Relaxed structures: BCl3

Hydrostatic pressure was applied to BCl3. The atoms and the lattice relaxed at each pressure.

BCl3 (P63/m), relaxed in HSE06+D3 (VASP):
{"group": "P6_3/m", "cell": {"a": 6.255, "c": 6.827}, "sites": [["B", "2c", "1/3", "2/3", 0.25], ["Cl", "6h", 0.0663, 0.3806, 0.25]]}

BCl3 (P63/m), relaxed in rVV10 (our DFT code):
{"group": "P6_3/m", "cell": {"a": 5.99, "c": 6.339}, "sites": [["B", "2c", "1/3", "2/3", 0.25], ["Cl", "6h", 0.0511, 0.3652, 0.25]]}

BCl3 (P63/m), relaxed in r2SCAN+D3(BJ) (our DFT code):
{"group": "P6_3/m", "cell": {"a": 6.055, "c": 6.447}, "sites": [["B", "2c", "1/3", "2/3", 0.25], ["Cl", "6h", 0.0554, 0.3709, 0.25]]}

BCl3 (P63/m), relaxed in PBEsol+D3(BJ) (VASP):
{"group": "P6_3/m", "cell": {"a": 5.968, "c": 6.302}, "sites": [["B", "2c", "1/3", "2/3", 0.25], ["Cl", "6h", 0.053, 0.3661, 0.25]]}

BCl3 (P63/m), relaxed in vdW-DF3-opt2 (Quantum ESPRESSO):
{"group": "P6_3/m", "cell": {"a": 5.968, "c": 6.31}, "sites": [["B", "2c", "1/3", "2/3", 0.25], ["Cl", "6h", 0.0492, 0.3654, 0.25]]}

BCl3 (P63/m), relaxed in r2SCAN+D3(BJ)-ATM (our DFT code):
{"group": "P6_3/m", "cell": {"a": 6.074, "c": 6.47}, "sites": [["B", "2c", "1/3", "2/3", 0.25], ["Cl", "6h", 0.0564, 0.3716, 0.25]]}

BCl3 (P63/m), relaxed in PBEsol+D3 (SIESTA):
{"group": "P6_3/m", "cell": {"a": 5.912, "c": 6.214}, "sites": [["B", "2c", "1/3", "2/3", 0.25], ["Cl", "6h", 0.0415, 0.3615, 0.25]]}

BCl3 (P63/m), at 1 GPa, relaxed in HSE06+D3 (VASP):
{"group": "P6_3/m", "cell": {"a": 5.99, "c": 6.411}, "sites": [["B", "2c", "1/3", "2/3", 0.25], ["Cl", "6h", 0.0542, 0.3691, 0.25]]}

BCl3 (P63/m), at 1 GPa, relaxed in rVV10 (our DFT code):
{"group": "P6_3/m", "cell": {"a": 5.85, "c": 6.13}, "sites": [["B", "2c", "1/3", "2/3", 0.25], ["Cl", "6h", 0.0432, 0.3597, 0.25]]}

BCl3 (P63/m), at 1 GPa, relaxed in r2SCAN+D3(BJ) (our DFT code):
{"group": "P6_3/m", "cell": {"a": 5.877, "c": 6.177}, "sites": [["B", "2c", "1/3", "2/3", 0.25], ["Cl", "6h", 0.0459, 0.3636, 0.25]]}

BCl3 (P63/m), at 1 GPa, relaxed in PBEsol+D3(BJ) (VASP):
{"group": "P6_3/m", "cell": {"a": 5.785, "c": 6.027}, "sites": [["B", "2c", "1/3", "2/3", 0.25], ["Cl", "6h", 0.0425, 0.3588, 0.25]]}

BCl3 (P63/m), at 1 GPa, relaxed in vdW-DF3-opt2 (Quantum ESPRESSO):
{"group": "P6_3/m", "cell": {"a": 5.825, "c": 6.085}, "sites": [["B", "2c", "1/3", "2/3", 0.25], ["Cl", "6h", 0.0414, 0.3594, 0.25]]}

BCl3 (P63/m), at 1 GPa, relaxed in r2SCAN+D3(BJ)-ATM (our DFT code):
{"group": "P6_3/m", "cell": {"a": 5.888, "c": 6.194}, "sites": [["B", "2c", "1/3", "2/3", 0.25], ["Cl", "6h", 0.0465, 0.3641, 0.25]]}

BCl3 (P63/m), at 1 GPa, relaxed in PBEsol+D3 (SIESTA):
{"group": "P6_3/m", "cell": {"a": 5.788, "c": 6.023}, "sites": [["B", "2c", "1/3", "2/3", 0.25], ["Cl", "6h", 0.035, 0.3561, 0.25]]}

BCl3 (P63/m), at 2 GPa, relaxed in HSE06+D3 (VASP):
{"group": "P6_3/m", "cell": {"a": 5.851, "c": 6.196}, "sites": [["B", "2c", "1/3", "2/3", 0.25], ["Cl", "6h", 0.047, 0.3633, 0.25]]}

BCl3 (P63/m), at 2 GPa, relaxed in rVV10 (our DFT code):
{"group": "P6_3/m", "cell": {"a": 5.761, "c": 5.994}, "sites": [["B", "2c", "1/3", "2/3", 0.25], ["Cl", "6h", 0.0384, 0.356, 0.25]]}

BCl3 (P63/m), at 2 GPa, relaxed in r2SCAN+D3(BJ) (our DFT code):
{"group": "P6_3/m", "cell": {"a": 5.774, "c": 6.021}, "sites": [["B", "2c", "1/3", "2/3", 0.25], ["Cl", "6h", 0.0405, 0.3593, 0.25]]}

BCl3 (P63/m), at 2 GPa, relaxed in PBEsol+D3(BJ) (VASP):
{"group": "P6_3/m", "cell": {"a": 5.684, "c": 5.872}, "sites": [["B", "2c", "1/3", "2/3", 0.25], ["Cl", "6h", 0.0367, 0.3546, 0.25]]}

BCl3 (P63/m), at 2 GPa, relaxed in vdW-DF3-opt2 (Quantum ESPRESSO):
{"group": "P6_3/m", "cell": {"a": 5.733, "c": 5.943}, "sites": [["B", "2c", "1/3", "2/3", 0.25], ["Cl", "6h", 0.0364, 0.3555, 0.25]]}

BCl3 (P63/m), at 2 GPa, relaxed in r2SCAN+D3(BJ)-ATM (our DFT code):
{"group": "P6_3/m", "cell": {"a": 5.784, "c": 6.034}, "sites": [["B", "2c", "1/3", "2/3", 0.25], ["Cl", "6h", 0.041, 0.3597, 0.25]]}

BCl3 (P63/m), at 2 GPa, relaxed in PBEsol+D3 (SIESTA):
{"group": "P6_3/m", "cell": {"a": 5.709, "c": 5.901}, "sites": [["B", "2c", "1/3", "2/3", 0.25], ["Cl", "6h", 0.0309, 0.3526, 0.25]]}

BCl3 (P63/m), at 3 GPa, relaxed in HSE06+D3 (VASP):
{"group": "P6_3/m", "cell": {"a": 5.758, "c": 6.045}, "sites": [["B", "2c", "1/3", "2/3", 0.25], ["Cl", "6h", 0.042, 0.3594, 0.25]]}

BCl3 (P63/m), at 3 GPa, relaxed in rVV10 (our DFT code):
{"group": "P6_3/m", "cell": {"a": 5.695, "c": 5.893}, "sites": [["B", "2c", "1/3", "2/3", 0.25], ["Cl", "6h", 0.0347, 0.3533, 0.25]]}

BCl3 (P63/m), at 3 GPa, relaxed in r2SCAN+D3(BJ) (our DFT code):
{"group": "P6_3/m", "cell": {"a": 5.701, "c": 5.906}, "sites": [["B", "2c", "1/3", "2/3", 0.25], ["Cl", "6h", 0.0366, 0.3561, 0.25]]}

BCl3 (P63/m), at 3 GPa, relaxed in PBEsol+D3(BJ) (VASP):
{"group": "P6_3/m", "cell": {"a": 5.611, "c": 5.761}, "sites": [["B", "2c", "1/3", "2/3", 0.25], ["Cl", "6h", 0.0325, 0.3515, 0.25]]}

BCl3 (P63/m), at 3 GPa, relaxed in vdW-DF3-opt2 (Quantum ESPRESSO):
{"group": "P6_3/m", "cell": {"a": 5.666, "c": 5.836}, "sites": [["B", "2c", "1/3", "2/3", 0.25], ["Cl", "6h", 0.0328, 0.3526, 0.25]]}

BCl3 (P63/m), at 3 GPa, relaxed in r2SCAN+D3(BJ)-ATM (our DFT code):
{"group": "P6_3/m", "cell": {"a": 5.709, "c": 5.919}, "sites": [["B", "2c", "1/3", "2/3", 0.25], ["Cl", "6h", 0.037, 0.3565, 0.25]]}

BCl3 (P63/m), at 3 GPa, relaxed in PBEsol+D3 (SIESTA):
{"group": "P6_3/m", "cell": {"a": 5.644, "c": 5.807}, "sites": [["B", "2c", "1/3", "2/3", 0.25], ["Cl", "6h", 0.0275, 0.3497, 0.25]]}

BCl3 (P63/m), at 4 GPa, relaxed in HSE06+D3 (VASP):
{"group": "P6_3/m", "cell": {"a": 5.686, "c": 5.929}, "sites": [["B", "2c", "1/3", "2/3", 0.25], ["Cl", "6h", 0.0382, 0.3563, 0.25]]}

BCl3 (P63/m), at 4 GPa, relaxed in rVV10 (our DFT code):
{"group": "P6_3/m", "cell": {"a": 5.642, "c": 5.811}, "sites": [["B", "2c", "1/3", "2/3", 0.25], ["Cl", "6h", 0.0318, 0.3511, 0.25]]}

BCl3 (P63/m), at 4 GPa, relaxed in r2SCAN+D3(BJ) (our DFT code):
{"group": "P6_3/m", "cell": {"a": 5.643, "c": 5.817}, "sites": [["B", "2c", "1/3", "2/3", 0.25], ["Cl", "6h", 0.0334, 0.3536, 0.25]]}

BCl3 (P63/m), at 4 GPa, relaxed in PBEsol+D3(BJ) (VASP):
{"group": "P6_3/m", "cell": {"a": 5.554, "c": 5.674}, "sites": [["B", "2c", "1/3", "2/3", 0.25], ["Cl", "6h", 0.0293, 0.349, 0.25]]}

BCl3 (P63/m), at 4 GPa, relaxed in vdW-DF3-opt2 (Quantum ESPRESSO):
{"group": "P6_3/m", "cell": {"a": 5.61, "c": 5.751}, "sites": [["B", "2c", "1/3", "2/3", 0.25], ["Cl", "6h", 0.0298, 0.3502, 0.25]]}

BCl3 (P63/m), at 4 GPa, relaxed in r2SCAN+D3(BJ)-ATM (our DFT code):
{"group": "P6_3/m", "cell": {"a": 5.649, "c": 5.828}, "sites": [["B", "2c", "1/3", "2/3", 0.25], ["Cl", "6h", 0.0338, 0.3539, 0.25]]}

BCl3 (P63/m), at 4 GPa, relaxed in PBEsol+D3 (SIESTA):
{"group": "P6_3/m", "cell": {"a": 5.594, "c": 5.729}, "sites": [["B", "2c", "1/3", "2/3", 0.25], ["Cl", "6h", 0.025, 0.3473, 0.25]]}
